Relaxed structures: Sc2AlN3

Hydrostatic pressure was applied to Sc2AlN3. The atoms and the lattice relaxed at each pressure.

Sc2AlN3 (I4/mmm), relaxed in HSE06 (VASP):
{"group": "I4/mmm", "cell": {"a": 3.111, "c": 12.988}, "sites": [["Al", "2b", 0, 0, 0.5], ["N", "2a", 0, 0, 0], ["N", "4e", 0, 0, 0.3411], ["Sc", "4e", 0, 0, 0.1621]]}

Sc2AlN3 (I4/mmm), relaxed in GAM (VASP):
{"group": "I4/mmm", "cell": {"a": 3.141, "c": 13.11}, "sites": [["Al", "2b", 0, 0, 0.5], ["N", "2a", 0, 0, 0], ["N", "4e", 0, 0, 0.3413], ["Sc", "4e", 0, 0, 0.1613]]}

Sc2AlN3 (I4/mmm), at 1.5 GPa, relaxed in HSE06 (VASP):
{"group": "I4/mmm", "cell": {"a": 3.104, "c": 12.961}, "sites": [["Al", "2b", 0, 0, 0.5], ["N", "2a", 0, 0, 0], ["N", "4e", 0, 0, 0.3411], ["Sc", "4e", 0, 0, 0.1623]]}

Sc2AlN3 (I4/mmm), at 1.5 GPa, relaxed in PBEsol (Quantum ESPRESSO):
{"group": "I4/mmm", "cell": {"a": 3.088, "c": 12.931}, "sites": [["Al", "2b", 0, 0, 0.5], ["N", "2a", 0, 0, 0], ["N", "4e", 0, 0, 0.34], ["Sc", "4e", 0, 0, 0.1631]]}

Sc2AlN3 (I4/mmm), at 1.5 GPa, relaxed in r2SCAN (VASP):
{"group": "I4/mmm", "cell": {"a": 3.112, "c": 12.983}, "sites": [["Al", "2b", 0, 0, 0.5], ["N", "2a", 0, 0, 0], ["N", "4e", 0, 0, 0.3414], ["Sc", "4e", 0, 0, 0.1625]]}

Sc2AlN3 (I4/mmm), at 1.5 GPa, relaxed in GAM (VASP):
{"group": "I4/mmm", "cell": {"a": 3.132, "c": 13.078}, "sites": [["Al", "2b", 0, 0, 0.5], ["N", "2a", 0, 0, 0], ["N", "4e", 0, 0, 0.3412], ["Sc", "4e", 0, 0, 0.1615]]}

Sc2AlN3 (I4/mmm), at 3 GPa, relaxed in HSE06 (VASP):
{"group": "I4/mmm", "cell": {"a": 3.097, "c": 12.934}, "sites": [["Al", "2b", 0, 0, 0.5], ["N", "2a", 0, 0, 0], ["N", "4e", 0, 0, 0.341], ["Sc", "4e", 0, 0, 0.1624]]}

Sc2AlN3 (I4/mmm), at 3 GPa, relaxed in PBEsol (Quantum ESPRESSO):
{"group": "I4/mmm", "cell": {"a": 3.081, "c": 12.904}, "sites": [["Al", "2b", 0, 0, 0.5], ["N", "2a", 0, 0, 0], ["N", "4e", 0, 0, 0.34], ["Sc", "4e", 0, 0, 0.1632]]}

Sc2AlN3 (I4/mmm), at 3 GPa, relaxed in r2SCAN (VASP):
{"group": "I4/mmm", "cell": {"a": 3.105, "c": 12.957}, "sites": [["Al", "2b", 0, 0, 0.5], ["N", "2a", 0, 0, 0], ["N", "4e", 0, 0, 0.3413], ["Sc", "4e", 0, 0, 0.1626]]}

Sc2AlN3 (I4/mmm), at 3 GPa, relaxed in GAM (VASP):
{"group": "I4/mmm", "cell": {"a": 3.124, "c": 13.047}, "sites": [["Al", "2b", 0, 0, 0.5], ["N", "2a", 0, 0, 0], ["N", "4e", 0, 0, 0.3411], ["Sc", "4e", 0, 0, 0.1617]]}

Sc2AlN3 (I4/mmm), at 4.5 GPa, relaxed in HSE06 (VASP):
{"group": "I4/mmm", "cell": {"a": 3.09, "c": 12.909}, "sites": [["Al", "2b", 0, 0, 0.5], ["N", "2a", 0, 0, 0], ["N", "4e", 0, 0, 0.3409], ["Sc", "4e", 0, 0, 0.1625]]}

Sc2AlN3 (I4/mmm), at 4.5 GPa, relaxed in PBEsol (Quantum ESPRESSO):
{"group": "I4/mmm", "cell": {"a": 3.074, "c": 12.878}, "sites": [["Al", "2b", 0, 0, 0.5], ["N", "2a", 0, 0, 0], ["N", "4e", 0, 0, 0.3399], ["Sc", "4e", 0, 0, 0.1633]]}

Sc2AlN3 (I4/mmm), at 4.5 GPa, relaxed in r2SCAN (VASP):
{"group": "I4/mmm", "cell": {"a": 3.098, "c": 12.931}, "sites": [["Al", "2b", 0, 0, 0.5], ["N", "2a", 0, 0, 0], ["N", "4e", 0, 0, 0.3413], ["Sc", "4e", 0, 0, 0.1627]]}

Sc2AlN3 (I4/mmm), at 4.5 GPa, relaxed in GAM (VASP):
{"group": "I4/mmm", "cell": {"a": 3.117, "c": 13.017}, "sites": [["Al", "2b", 0, 0, 0.5], ["N", "2a", 0, 0, 0], ["N", "4e", 0, 0, 0.3411], ["Sc", "4e", 0, 0, 0.1618]]}
